Relaxed structures: InAs

In InAs, every As atom was replaced by N, P or Sb. Each began in the structure of InAs, and the atoms and the lattice relaxed within its symmetry.

InSb (Fm-3m), held on the lattice of InAs, relaxed in r2SCAN:
{"group": "Fm-3m", "cell": {"a": 5.682}, "sites": [["In", "4b", 0, 0, 0.5], ["Sb", "4a", 0, 0, 0]]}
